Relaxed structures: Ga6As5Sb

In Ga6As5Sb, one Ga atom in 24 (site 2 of 6) was replaced by Al or In. All runs used one cell of 48 atoms, in which the atoms and the lattice relaxed.

Ga6As5Sb (Pm), relaxed in HSE06:
{"group": "Pm", "cell": {"a": 7.057, "b": 4.073, "c": 9.977, "beta": 90.0}, "sites": [["As", "1a", 0.0027, 0, 0.7436], ["As", "1a", 0.3336, 0, 0.0828], ["As", "1a", 0.6634, 0, 0.4231], ["As", "1b", 0.1694, 0.5, 0.4164], ["As", "1b", 0.497, 0.5, 0.7502], ["Ga", "1a", 0.0138, 0, 0.9903], ["Ga", "1a", 0.3329, 0, 0.3325], ["Ga", "1a", 0.6644, 0, 0.6708], ["Ga", "1b", 0.1688, 0.5, 0.663], ["Ga", "1b", 0.4873, 0.5, 0.9965], ["Ga", "1b", 0.8332, 0.5, 0.3467], ["Sb", "1b", 0.8335, 0.5, 0.0841]]}

Al substituting for Ga (site 2 of 6) in Ga6As5Sb (Pm), 1 in 24, relaxed in HSE06:
48
Lattice="7.0574 -8.1471 -0.0005 7.0574 8.1471 -0.0005 -7.0581 0 9.9767" pbc="T T T"
Ga 3.618 -2.037 0.034
Ga 10.673 -2.037 0.035
Ga 3.618 2.037 0.034
Ga 10.675 2.037 0.034
Ga 6.96 -4.073 0.096
Ga 6.96 0 0.096
Ga 14.018 0.001 0.097
Ga 6.961 4.072 0.098
As 3.551 -6.111 2.492
As 3.55 -2.037 2.492
As 3.551 2.037 2.492
As 3.552 6.11 2.495
As 7.038 -4.073 2.557
As -0.019 -0.001 2.56
As 7.038 -0.001 2.557
As 7.039 4.074 2.56
Ga 2.37 -4.075 3.284
Ga 2.37 0.001 3.284
Ga 9.425 0 3.284
Ga 2.368 4.074 3.284
Ga 5.867 -6.109 3.361
Ga 5.866 -2.037 3.362
Ga 5.867 2.035 3.361
Al 5.868 6.11 3.358
As 2.375 -4.073 5.755
As -1.199 -2.037 5.817
As 5.861 -2.037 5.822
As 2.375 0 5.755
As 9.432 0 5.755
As -1.196 2.037 5.822
As 5.861 2.037 5.822
As 2.375 4.073 5.755
Ga 1.177 -6.11 6.517
Ga 1.174 -2.037 6.516
Ga 1.177 2.037 6.517
Ga 1.176 6.11 6.518
Ga 4.708 -4.073 6.66
Ga -2.35 0 6.66
Ga 4.708 0 6.66
Ga 4.708 4.074 6.659
Sb 1.174 -6.11 9.136
Sb 1.174 -2.037 9.135
Sb 1.174 2.037 9.136
Sb 1.174 6.11 9.138
As -2.355 -4.074 9.15
As -2.355 0 9.15
As 4.703 0 9.151
As -2.355 4.074 9.152

Al substituting for Ga (site 2 of 6) in Ga6As5Sb (Pm), 1 in 24, relaxed in PBEsol:
48
Lattice="7.0344 -8.1053 0.009 7.0344 8.1053 0.009 -7.0217 0 9.9405" pbc="T T T"
Ga 3.606 -2.026 0.044
Ga 3.606 2.027 0.045
Ga 6.929 -4.052 0.113
Ga 10.638 -2.026 0.054
Ga 6.929 0 0.113
Ga 13.965 0.002 0.124
Ga 10.64 2.026 0.054
Ga 6.93 4.05 0.115
As 3.546 -6.08 2.49
As 3.545 -2.026 2.49
As 3.546 2.028 2.49
As 3.541 6.079 2.491
As 7.02 -4.052 2.562
As -0.01 0.004 2.555
As 7.02 -0.001 2.562
As 7.025 4.049 2.564
Ga 2.369 -4.055 3.279
Ga 2.369 0.002 3.279
Ga 9.397 0.001 3.289
Ga 2.363 4.052 3.28
Ga 5.851 -6.077 3.363
Ga 5.849 -2.026 3.364
Ga 5.851 2.024 3.363
Al 5.851 6.079 3.359
As 2.378 -4.052 5.74
As 2.378 0 5.74
As 9.412 0 5.75
As 2.378 4.053 5.741
As -1.189 -2.026 5.804
As 5.849 -2.026 5.814
As -1.185 2.027 5.804
As 5.849 2.026 5.813
Ga 1.18 -6.079 6.493
Ga 1.178 -2.026 6.493
Ga 1.18 2.026 6.493
Ga 1.179 6.079 6.496
Ga 4.7 -4.053 6.648
Ga -2.335 0 6.64
Ga 4.7 0 6.648
Ga 4.699 4.052 6.649
Sb 1.187 -6.078 9.106
As -2.335 -4.054 9.12
Sb 1.187 -2.026 9.105
As -2.335 0.001 9.12
As 4.701 -0.001 9.13
Sb 1.187 2.026 9.106
As -2.334 4.053 9.121
Sb 1.186 6.079 9.109

Al substituting for Ga (site 2 of 6) in Ga6As5Sb (Pm), 1 in 24, relaxed in r2SCAN:
48
Lattice="7.0366 -8.1261 0.0073 7.0366 8.1261 0.0073 -7.0263 0 9.9453" pbc="T T T"
Ga 3.608 -2.032 0.039
Ga 10.642 -2.032 0.047
Ga 3.608 2.032 0.039
Ga 10.645 2.031 0.047
Ga 6.938 -4.063 0.105
Ga 6.938 0 0.105
Ga 13.976 0.002 0.114
Ga 6.939 4.061 0.107
As 3.545 -6.096 2.489
As 3.544 -2.032 2.489
As 3.545 2.033 2.489
As 3.543 6.095 2.491
As 7.019 -4.062 2.559
As -0.015 0.001 2.554
As 7.019 -0.001 2.559
As 7.021 4.062 2.561
Ga 2.368 -4.065 3.278
Ga 2.368 0.002 3.278
Ga 9.4 0 3.286
Ga 2.363 4.063 3.279
Ga 5.853 -6.093 3.361
Ga 5.851 -2.032 3.362
Ga 5.853 2.03 3.361
Al 5.853 6.095 3.357
As 2.375 -4.063 5.741
As 2.375 0 5.741
As 9.411 0 5.749
As 2.375 4.063 5.742
As -1.19 -2.032 5.803
As 5.849 -2.032 5.814
As -1.187 2.032 5.806
As 5.849 2.031 5.814
Ga 1.18 -6.094 6.501
Ga 1.178 -2.032 6.502
Ga 1.18 2.031 6.501
Ga 1.18 6.095 6.503
Ga -2.336 0 6.643
Ga 4.701 -4.063 6.65
Ga 4.701 0 6.65
Ga 4.701 4.063 6.651
Sb 1.182 -6.094 9.115
As -2.338 -4.064 9.127
Sb 1.181 -2.032 9.114
As -2.338 0.001 9.127
As 4.7 -0.001 9.135
Sb 1.182 2.031 9.115
As -2.337 4.064 9.128
Sb 1.181 6.095 9.117

In substituting for Ga (site 2 of 6) in Ga6As5Sb (Pm), 1 in 24, relaxed in HSE06:
48
Lattice="7.0784 -8.1717 0.0005 7.0784 8.1717 0.0005 -7.0776 0 10.0069" pbc="T T T"
Ga 3.629 -2.043 0.039
Ga 10.693 -2.043 0.017
Ga 10.704 2.03 0.047
Ga 3.626 2.055 0.047
Ga 6.977 -4.087 0.098
Ga 6.977 0.002 0.098
Ga 14.074 0.022 0.066
Ga 6.996 4.063 0.066
As 3.573 -6.153 2.507
As 3.562 -2.043 2.5
As 10.52 -2.043 2.462
As 0.051 0.103 2.518
As 3.573 2.067 2.507
As 7.129 3.983 2.518
As 7.039 -4.079 2.566
As 7.039 -0.006 2.566
Ga 2.41 -4.105 3.289
Ga 2.41 0.019 3.289
Ga 9.419 0.007 3.301
Ga 2.341 4.079 3.301
Ga 5.887 -6.113 3.373
Ga 5.878 -2.043 3.374
Ga 5.887 2.027 3.373
In 5.889 6.129 3.367
As 2.386 -4.082 5.764
As 5.88 -2.043 5.841
As 2.386 -0.004 5.764
As 9.458 -0.001 5.778
As -1.198 2.04 5.84
As 5.88 2.046 5.841
As 2.38 4.087 5.777
As -1.205 -2.043 5.966
Ga 1.185 -6.121 6.526
Ga 1.185 2.035 6.526
Ga 1.178 6.129 6.545
Ga 1.191 -2.043 6.554
Ga 4.724 -4.086 6.679
Ga -2.367 0.015 6.711
Ga 4.724 0.001 6.679
Ga 4.711 4.07 6.711
Sb 1.189 -6.11 9.145
Sb 1.189 2.024 9.145
As -2.371 -4.098 9.201
Sb 1.173 -2.043 9.167
As -2.371 0.012 9.201
As 4.721 -0.002 9.179
As -2.357 4.088 9.179
Sb 1.181 6.129 9.17

In substituting for Ga (site 2 of 6) in Ga6As5Sb (Pm), 1 in 24, relaxed in PBEsol:
48
Lattice="7.0584 -8.1261 0.0095 7.0584 8.1261 0.0095 -7.045 0 9.9751" pbc="T T T"
Ga 3.62 -2.032 0.049
Ga 10.663 -2.032 0.037
Ga 6.947 -4.065 0.116
Ga 6.947 0.002 0.116
Ga 14.024 0.023 0.091
Ga 3.615 2.045 0.059
Ga 10.673 2.018 0.069
Ga 6.966 4.04 0.082
As 3.569 -6.121 2.507
As 3.559 -2.032 2.498
As 10.493 -2.032 2.47
As 0.061 0.106 2.511
As 3.569 2.058 2.507
As 7.119 3.957 2.52
As 7.024 -4.057 2.571
As 7.024 -0.006 2.571
Ga 2.41 -4.082 3.285
Ga 2.41 0.019 3.285
Ga 9.395 0.007 3.309
Ga 2.337 4.056 3.299
Ga 5.872 -6.08 3.378
Ga 5.864 -2.032 3.378
Ga 5.872 2.017 3.378
In 5.875 6.095 3.371
As 2.39 -4.058 5.75
As 5.87 -2.032 5.835
As 2.39 -0.005 5.75
As 9.442 -0.002 5.775
As -1.188 2.029 5.825
As 5.871 2.034 5.834
As 2.383 4.065 5.765
As -1.196 -2.032 5.956
Ga 1.188 -6.086 6.503
Ga 1.194 -2.032 6.532
Ga 1.188 2.023 6.503
Ga 1.18 6.095 6.525
Ga 4.717 -4.063 6.669
Ga -2.355 0.017 6.692
Ga 4.717 0 6.669
Ga 4.704 4.046 6.701
Sb 1.204 -6.074 9.117
Sb 1.187 -2.032 9.139
Sb 1.204 2.011 9.117
Sb 1.195 6.095 9.144
As -2.351 -4.077 9.173
As -2.351 0.014 9.173
As 4.72 -0.002 9.16
As -2.338 4.065 9.151

In substituting for Ga (site 2 of 6) in Ga6As5Sb (Pm), 1 in 24, relaxed in r2SCAN:
48
Lattice="7.0576 -8.1511 0.0086 7.0576 8.1511 0.0086 -7.0454 0 9.975" pbc="T T T"
Ga 3.619 -2.038 0.045
Ga 10.662 -2.038 0.03
Ga 6.955 -4.077 0.108
Ga 6.955 0.001 0.108
Ga 14.032 0.024 0.082
Ga 10.674 2.025 0.061
Ga 3.616 2.051 0.053
Ga 6.974 4.052 0.074
As 3.567 -6.139 2.505
As 3.555 -2.038 2.497
As 10.488 -2.038 2.467
As 0.057 0.108 2.51
As 3.567 2.063 2.505
As 7.114 3.968 2.518
As 7.019 -4.069 2.568
As 7.019 -0.007 2.568
Ga 2.408 -4.096 3.282
Ga 2.408 0.021 3.282
Ga 9.394 0.007 3.304
Ga 2.337 4.069 3.295
Ga 5.873 -6.097 3.373
Ga 5.864 -2.038 3.374
Ga 5.873 2.021 3.373
In 5.876 6.113 3.368
As 2.386 -4.071 5.75
As 2.386 -0.004 5.75
As 5.868 -2.038 5.833
As 9.437 -0.001 5.773
As -1.189 2.035 5.824
As 5.869 2.041 5.833
As 2.38 4.077 5.764
As -1.197 -2.038 5.957
Ga 1.189 -6.105 6.51
Ga 1.195 -2.038 6.539
Ga 1.189 2.029 6.51
Ga 1.182 6.113 6.53
Ga 4.717 -4.076 6.67
Ga -2.353 0.016 6.695
Ga 4.717 0 6.67
Ga 4.704 4.059 6.703
Sb 1.197 -6.093 9.123
Sb 1.181 -2.038 9.146
Sb 1.197 2.018 9.123
Sb 1.188 6.113 9.15
As -2.353 -4.089 9.178
As -2.353 0.013 9.178
As 4.718 -0.002 9.163
As -2.339 4.077 9.155

In substituting for Ga (site 2 of 6) in Ga6As5Sb (Pm), 1 in 24, relaxed in r2SCAN+D3(BJ)-ATM:
48
Lattice="7.0296 -8.1194 0.009 7.0296 8.1194 0.009 -7.0169 0 9.9364" pbc="T T T"
Ga 3.606 -2.03 0.044
Ga 10.621 -2.03 0.03
Ga 6.927 -4.061 0.109
Ga 6.927 0.002 0.109
Ga 13.976 0.023 0.084
Ga 3.602 2.043 0.053
Ga 10.632 2.016 0.062
Ga 6.946 4.036 0.075
As 3.553 -6.116 2.495
As 3.542 -2.03 2.487
As 10.446 -2.03 2.457
As 0.058 0.108 2.501
As 3.553 2.056 2.495
As 7.087 3.951 2.51
As 6.991 -4.053 2.56
As 6.991 -0.007 2.56
Ga 2.4 -4.08 3.269
Ga 2.4 0.02 3.269
Ga 9.357 0.007 3.291
Ga 2.327 4.053 3.282
Ga 5.85 -6.073 3.362
Ga 5.841 -2.03 3.363
Ga 5.85 2.014 3.362
In 5.852 6.09 3.356
As 2.378 -4.055 5.727
As 2.378 -0.005 5.727
As 2.371 4.061 5.742
As 5.844 -2.03 5.812
As 9.401 -0.001 5.751
As -1.185 2.027 5.803
As 5.845 2.033 5.812
As -1.193 -2.03 5.936
Ga 1.184 -6.081 6.483
Ga 1.19 -2.03 6.513
Ga 1.184 2.021 6.483
Ga 1.177 6.09 6.504
Ga 4.698 -4.06 6.645
Ga 4.698 0 6.645
Ga -2.345 0.017 6.67
Ga 4.685 4.043 6.679
Sb 1.194 -6.07 9.086
As -2.343 -4.073 9.142
Sb 1.177 -2.03 9.109
As -2.343 0.014 9.142
As 4.7 -0.002 9.128
Sb 1.194 2.01 9.086
As -2.33 4.061 9.119
Sb 1.185 6.09 9.114
